Relaxed structures: Ni3Al4

A uniaxial stress strained Ni3Al4 along [100]. Positive strain is tensile. The atoms and the rest of the lattice relaxed, so that the only stress is the imposed one.

Ni3Al4 (C2/m), -0.8% uniaxial strain along [100], relaxed in PBEsol (VASP):
{"group": "C2/m", "cell": {"a": 11.154, "b": 3.847, "c": 4.794, "beta": 107.87}, "sites": [["Al", "4i", 0.0794, 0.5, 0.2927], ["Al", "4i", 0.1677, 0, 0.794], ["Ni", "2a", 0, 0, 0], ["Ni", "4i", 0.2172, 0, 0.328]]}

Ni3Al4 (C2/m), -1.6% uniaxial strain along [100], relaxed in PBEsol (VASP):
{"group": "C2/m", "cell": {"a": 11.064, "b": 3.848, "c": 4.819, "beta": 107.9}, "sites": [["Al", "4i", 0.0779, 0.5, 0.2933], ["Al", "4i", 0.1682, 0, 0.7946], ["Ni", "2a", 0, 0, 0], ["Ni", "4i", 0.2175, 0, 0.3288]]}

Ni3Al4 (C2/m), -2.4% uniaxial strain along [100], relaxed in PBEsol (VASP):
{"group": "C2/m", "cell": {"a": 10.974, "b": 3.851, "c": 4.843, "beta": 107.92}, "sites": [["Al", "4i", 0.0765, 0.5, 0.2934], ["Al", "4i", 0.1687, 0, 0.7949], ["Ni", "2a", 0, 0, 0], ["Ni", "4i", 0.2179, 0, 0.3294]]}

Ni3Al4 (C2/m), -2.4% uniaxial strain along [100], other dimensions held, relaxed in PBEsol (VASP):
{"group": "C2/m", "cell": {"a": 10.974, "b": 3.843, "c": 4.759, "beta": 107.52}, "sites": [["Al", "4i", 0.0773, 0.5, 0.2941], ["Al", "4i", 0.168, 0, 0.793], ["Ni", "2a", 0, 0, 0], ["Ni", "4i", 0.2175, 0, 0.328]]}
